Monoclinic Cu2Nb2O7 from first principles

Cu2Nb2O7 was built from Cu2V2O7 (C2/m; itself made from Cd2As2O7 by substitution) by replacing V by Nb.

How was it computed?
PBE: plane-wave DFT (VASP), gave the structure
CHGNet 0.3.0: machine-learned potential, relaxed for itself

Computing times, on virtual CPUs of a shared server
Method | k-points | One run
PBE (VASP) | 5×5×6 | 2.9 min on 6 CPUs
CHGNet 0.3.0 | n/a | under 1 s on 1 CPU
One run is the wall time to compute the 11-atom cell from scratch, at fixed geometry with those k-points, plus any analysis of its bands, orbitals and charges, which differs between methods.

To within 0.02 Å, the relaxed crystal has the higher symmetry C2/m. A machine-learned potential finds that this structure, once disturbed, distorts and gains at least 22 meV per atom. In a test of crystals so near a higher symmetry, about one in twenty had stopped over 1 meV per atom short of its minimum. In PBE, the conduction edge lies off the points of symmetry and was only roughly located, which at times puts the electron mass 10% or more off. Bulk Cu2Nb2O7 was computed with one antiparallel order, which can lower its symmetry. At its relaxed geometry under PBE, the parallel order ends about 40 meV per magnetic atom higher, and no other order was tried.

Where are the atoms?
The crystal is monoclinic, C2 (No. 5), with a = 9.478 Å, b = 8.461 Å, c = 5.985 Å, β = 121.9°. Its sites are O 4c (0.156, 0.173, 0.738), 4c (0.345, 0.327, 0.261), 2a (0, 0.000, 0), 4c (0.115, 0.500, 0.742); Nb 4c (0.324, 0.500, 0.067); Cu 2b (0, 0.323, 1/2), 2b (0, 0.676, 1/2).

What does the calculation predict?
Property | PBE | CHGNet 0.3.0
Band gap (eV) | 0.77 | n/a
Formation energy (eV/atom) | −1.855 | n/a
Volume per atom (Å³) | 18.52 | 17.40
Harmonic-mean electron mass (m_e) | 2.144 | n/a

In PBE the gap is indirect; the valence edge is mainly Cu d and O p; the conduction edge is mainly Cu d. Local-orbital vdW-DF in the program SIESTA has no result, as its relaxation didn't settle in 14 steps.

What is known of its stability?
At 0 K, CHGNet 0.3.0 finds it unstable against strain.